Relaxed structures: RhRu5

In RhRu5, every Ru atom was replaced by Cu, Pd or Pt. Each began in the structure of RhRu5, and the atoms and the lattice relaxed within its symmetry.

RhRu5 (Cmmm), relaxed in r2SCAN:
{"group": "Cmmm", "cell": {"a": 3.789, "b": 11.333, "c": 3.791}, "sites": [["Rh", "2c", 0, 0.5, 0.5], ["Ru", "2a", 0, 0, 0], ["Ru", "4i", 0, 0.3324, 0], ["Ru", "4j", 0, 0.1681, 0.5]]}

RhRu5 (Cmmm), relaxed in PBEsol:
{"group": "Cmmm", "cell": {"a": 3.772, "b": 11.286, "c": 3.774}, "sites": [["Rh", "2c", 0, 0.5, 0.5], ["Ru", "2a", 0, 0, 0], ["Ru", "4i", 0, 0.3325, 0], ["Ru", "4j", 0, 0.168, 0.5]]}

RhRu5 (Cmmm), relaxed in r2SCAN+SOC:
{"group": "Cmmm", "cell": {"a": 3.79, "b": 11.336, "c": 3.792}, "sites": [["Rh", "2c", 0, 0.5, 0.5], ["Ru", "2a", 0, 0, 0], ["Ru", "4i", 0, 0.3324, 0], ["Ru", "4j", 0, 0.1681, 0.5]]}

RhRu5 (Cmmm), relaxed in HSE06:
{"group": "Cmmm", "cell": {"a": 3.763, "b": 11.245, "c": 3.767}, "sites": [["Rh", "2c", 0, 0.5, 0.5], ["Ru", "2a", 0, 0, 0], ["Ru", "4i", 0, 0.3323, 0], ["Ru", "4j", 0, 0.1679, 0.5]]}

RhRu5 (Cmmm), relaxed in HSEsol:
{"group": "Cmmm", "cell": {"a": 3.739, "b": 11.17, "c": 3.743}, "sites": [["Rh", "2c", 0, 0.5, 0.5], ["Ru", "2a", 0, 0, 0], ["Ru", "4i", 0, 0.3323, 0], ["Ru", "4j", 0, 0.1678, 0.5]]}

RhCu5 (Cmmm), relaxed in PBEsol:
{"group": "Cmmm", "cell": {"a": 3.675, "b": 10.645, "c": 3.608}, "sites": [["Cu", "2a", 0, 0, 0], ["Cu", "4i", 0, 0.3307, 0], ["Cu", "4j", 0, 0.1693, 0.5], ["Rh", "2c", 0, 0.5, 0.5]]}

RhCu5 (Cmmm), relaxed in r2SCAN+SOC:
{"group": "Cmmm", "cell": {"a": 3.693, "b": 10.682, "c": 3.621}, "sites": [["Cu", "2a", 0, 0, 0], ["Cu", "4i", 0, 0.3306, 0], ["Cu", "4j", 0, 0.1695, 0.5], ["Rh", "2c", 0, 0.5, 0.5]]}

RhPd5 (Cmmm), relaxed in r2SCAN:
{"group": "Cmmm", "cell": {"a": 3.896, "b": 11.666, "c": 3.883}, "sites": [["Pd", "2a", 0, 0, 0], ["Pd", "4i", 0, 0.3357, 0], ["Pd", "4j", 0, 0.1656, 0.5], ["Rh", "2c", 0, 0.5, 0.5]]}

RhPd5 (Cmmm), relaxed in PBEsol:
{"group": "Cmmm", "cell": {"a": 3.864, "b": 11.574, "c": 3.857}, "sites": [["Pd", "2a", 0, 0, 0], ["Pd", "4i", 0, 0.3354, 0], ["Pd", "4j", 0, 0.1657, 0.5], ["Rh", "2c", 0, 0.5, 0.5]]}

RhPd5 (Cmmm), relaxed in r2SCAN+SOC:
{"group": "Cmmm", "cell": {"a": 3.898, "b": 11.668, "c": 3.885}, "sites": [["Pd", "2a", 0, 0, 0], ["Pd", "4i", 0, 0.3357, 0], ["Pd", "4j", 0, 0.1657, 0.5], ["Rh", "2c", 0, 0.5, 0.5]]}

RhPt5 (Cmmm), relaxed in PBEsol:
{"group": "Cmmm", "cell": {"a": 3.892, "b": 11.709, "c": 3.892}, "sites": [["Pt", "2a", 0, 0, 0], ["Pt", "4i", 0, 0.3351, 0], ["Pt", "4j", 0, 0.1653, 0.5], ["Rh", "2c", 0, 0.5, 0.5]]}

RhPt5 (Cmmm), relaxed in r2SCAN+SOC:
{"group": "Cmmm", "cell": {"a": 3.918, "b": 11.76, "c": 3.918}, "sites": [["Pt", "2a", 0, 0, 0], ["Pt", "4i", 0, 0.3352, 0], ["Pt", "4j", 0, 0.1653, 0.5], ["Rh", "2c", 0, 0.5, 0.5]]}

RhPt5 (Cmmm), relaxed in HSE06:
{"group": "Cmmm", "cell": {"a": 3.898, "b": 11.705, "c": 3.909}, "sites": [["Pt", "2a", 0, 0, 0], ["Pt", "4i", 0, 0.336, 0], ["Pt", "4j", 0, 0.165, 0.5], ["Rh", "2c", 0, 0.5, 0.5]]}

RhPt5 (Cmmm), relaxed in HSEsol:
{"group": "Cmmm", "cell": {"a": 3.868, "b": 11.616, "c": 3.879}, "sites": [["Pt", "2a", 0, 0, 0], ["Pt", "4i", 0, 0.3359, 0], ["Pt", "4j", 0, 0.165, 0.5], ["Rh", "2c", 0, 0.5, 0.5]]}

RhPt5 (Cmmm), held on the lattice of RhRu5, relaxed in r2SCAN:
{"group": "Cmmm", "cell": {"a": 3.789, "b": 11.331, "c": 3.792}, "sites": [["Pt", "2a", 0, 0, 0], ["Pt", "4i", 0, 0.3349, 0], ["Pt", "4j", 0, 0.1653, 0.5], ["Rh", "2c", 0, 0.5, 0.5]]}

RhPt5 (Cmmm), held on the lattice of RhRu5, relaxed in PBEsol:
{"group": "Cmmm", "cell": {"a": 3.772, "b": 11.286, "c": 3.774}, "sites": [["Pt", "2a", 0, 0, 0], ["Pt", "4i", 0, 0.3349, 0], ["Pt", "4j", 0, 0.1654, 0.5], ["Rh", "2c", 0, 0.5, 0.5]]}

RhPt5 (Cmmm), held on the lattice of RhRu5, relaxed in r2SCAN+SOC:
{"group": "Cmmm", "cell": {"a": 3.79, "b": 11.336, "c": 3.792}, "sites": [["Pt", "2a", 0, 0, 0], ["Pt", "4i", 0, 0.335, 0], ["Pt", "4j", 0, 0.1653, 0.5], ["Rh", "2c", 0, 0.5, 0.5]]}
